Relaxed structures: Cd2Bi2S4IBr

Biaxial strain was applied to Cd2Bi2S4IBr in the (001) plane. Positive strain is tensile. Indices refer to the conventional cell of the ordered crystal (Cm). The atoms and the rest of the lattice relaxed, so that the only stress is the imposed one.

Cd2Bi2S4IBr (Cm), +1.2% biaxial strain in the (001) plane, relaxed in r2SCAN (VASP):
{"group": "Cm", "cell": {"a": 13.416, "b": 4.12, "c": 9.711, "beta": 92.87}, "sites": [["Bi", "2a", 0.2109, 0.5, 0.3102], ["Bi", "2a", 0.2862, 0, 0.6849], ["Br", "2a", 0.3687, 0, 0.0714], ["Cd", "2a", 0.4946, 0.5, 0.0014], ["Cd", "2a", 0.4984, 0.5, 0.5002], ["I", "2a", 0.1442, 0.5, 0.9337], ["S", "2a", 0.0793, 0, 0.2634], ["S", "2a", 0.1451, 0.5, 0.556], ["S", "2a", 0.3547, 0, 0.4408], ["S", "2a", 0.4179, 0.5, 0.738]]}

Cd2Bi2S4IBr (Cm), +1.2% biaxial strain in the (001) plane, relaxed in PBEsol (VASP):
{"group": "Cm", "cell": {"a": 13.22, "b": 4.087, "c": 9.458, "beta": 92.75}, "sites": [["Bi", "2a", 0.2164, 0.5, 0.3052], ["Bi", "2a", 0.2816, 0, 0.6902], ["Br", "2a", 0.3648, 0, 0.0717], ["Cd", "2a", 0.4942, 0.5, 0.0022], ["Cd", "2a", 0.4987, 0.5, 0.5001], ["I", "2a", 0.1465, 0.5, 0.9328], ["S", "2a", 0.0804, 0, 0.2609], ["S", "2a", 0.1456, 0.5, 0.5576], ["S", "2a", 0.3544, 0, 0.4391], ["S", "2a", 0.4174, 0.5, 0.7402]]}

Cd2Bi2S4IBr (Cm), +2.4% biaxial strain in the (001) plane, relaxed in r2SCAN (VASP):
{"group": "Cm", "cell": {"a": 13.576, "b": 4.169, "c": 9.617, "beta": 93.34}, "sites": [["Bi", "2a", 0.2097, 0.5, 0.3113], ["Bi", "2a", 0.2873, 0, 0.6848], ["Br", "2a", 0.3702, 0, 0.0668], ["Cd", "2a", 0.4951, 0.5, 0.0016], ["Cd", "2a", 0.4981, 0.5, 0.5002], ["I", "2a", 0.1433, 0.5, 0.9361], ["S", "2a", 0.0793, 0, 0.2656], ["S", "2a", 0.1466, 0.5, 0.5593], ["S", "2a", 0.3528, 0, 0.4383], ["S", "2a", 0.4176, 0.5, 0.7361]]}

Cd2Bi2S4IBr (Cm), +2.4% biaxial strain in the (001) plane, relaxed in PBEsol (VASP):
{"group": "Cm", "cell": {"a": 13.377, "b": 4.136, "c": 9.366, "beta": 93.16}, "sites": [["Bi", "2a", 0.2154, 0.5, 0.3064], ["Bi", "2a", 0.2825, 0, 0.6904], ["Br", "2a", 0.3663, 0, 0.0672], ["Cd", "2a", 0.4946, 0.5, 0.0023], ["Cd", "2a", 0.4986, 0.5, 0.5002], ["I", "2a", 0.1456, 0.5, 0.9347], ["S", "2a", 0.0808, 0, 0.2629], ["S", "2a", 0.1469, 0.5, 0.5608], ["S", "2a", 0.3526, 0, 0.4367], ["S", "2a", 0.4168, 0.5, 0.7384]]}

Cd2Bi2S4IBr (Cm), +3.6% biaxial strain in the (001) plane, relaxed in r2SCAN (VASP):
{"group": "Cm", "cell": {"a": 13.735, "b": 4.217, "c": 9.535, "beta": 93.9}, "sites": [["Bi", "2a", 0.2084, 0.5, 0.3128], ["Bi", "2a", 0.2883, 0, 0.6845], ["Br", "2a", 0.3719, 0, 0.0622], ["Cd", "2a", 0.4957, 0.5, 0.0014], ["Cd", "2a", 0.4978, 0.5, 0.5002], ["I", "2a", 0.1425, 0.5, 0.9388], ["S", "2a", 0.0791, 0, 0.2678], ["S", "2a", 0.1482, 0.5, 0.5628], ["S", "2a", 0.3505, 0, 0.4355], ["S", "2a", 0.4175, 0.5, 0.7339]]}

Cd2Bi2S4IBr (Cm), +3.6% biaxial strain in the (001) plane, relaxed in PBEsol (VASP):
{"group": "Cm", "cell": {"a": 13.534, "b": 4.184, "c": 9.285, "beta": 93.6}, "sites": [["Bi", "2a", 0.2143, 0.5, 0.308], ["Bi", "2a", 0.2835, 0, 0.6904], ["Br", "2a", 0.3681, 0, 0.0628], ["Cd", "2a", 0.4951, 0.5, 0.0022], ["Cd", "2a", 0.4984, 0.5, 0.5002], ["I", "2a", 0.1446, 0.5, 0.9367], ["S", "2a", 0.081, 0, 0.265], ["S", "2a", 0.1484, 0.5, 0.5642], ["S", "2a", 0.3504, 0, 0.4342], ["S", "2a", 0.4163, 0.5, 0.7364]]}

Cd2Bi2S4IBr (Cm), +3.6% biaxial strain in the (001) plane, other dimensions held, relaxed in r2SCAN (VASP):
{"group": "Cm", "cell": {"a": 13.734, "b": 4.217, "c": 9.818, "beta": 92.52}, "sites": [["Bi", "2a", 0.2067, 0.5, 0.3177], ["Bi", "2a", 0.2887, 0, 0.6795], ["Br", "2a", 0.3742, 0, 0.0635], ["Cd", "2a", 0.4962, 0.5, 0.9992], ["Cd", "2a", 0.4963, 0.5, 0.4994], ["I", "2a", 0.1422, 0.5, 0.9394], ["S", "2a", 0.0797, 0, 0.2701], ["S", "2a", 0.1467, 0.5, 0.5614], ["S", "2a", 0.3528, 0, 0.4376], ["S", "2a", 0.4164, 0.5, 0.7321]]}

Cd2Bi2S4IBr (Cm), +3.6% biaxial strain in the (001) plane, other dimensions held, relaxed in PBEsol (VASP):
{"group": "Cm", "cell": {"a": 13.533, "b": 4.184, "c": 9.564, "beta": 92.48}, "sites": [["Bi", "2a", 0.2116, 0.5, 0.3133], ["Bi", "2a", 0.2843, 0, 0.6848], ["Br", "2a", 0.3711, 0, 0.0629], ["Cd", "2a", 0.4962, 0.5, 0.0001], ["Cd", "2a", 0.4969, 0.5, 0.4996], ["I", "2a", 0.1449, 0.5, 0.9388], ["S", "2a", 0.0803, 0, 0.267], ["S", "2a", 0.147, 0.5, 0.5635], ["S", "2a", 0.3514, 0, 0.4355], ["S", "2a", 0.4161, 0.5, 0.7345]]}
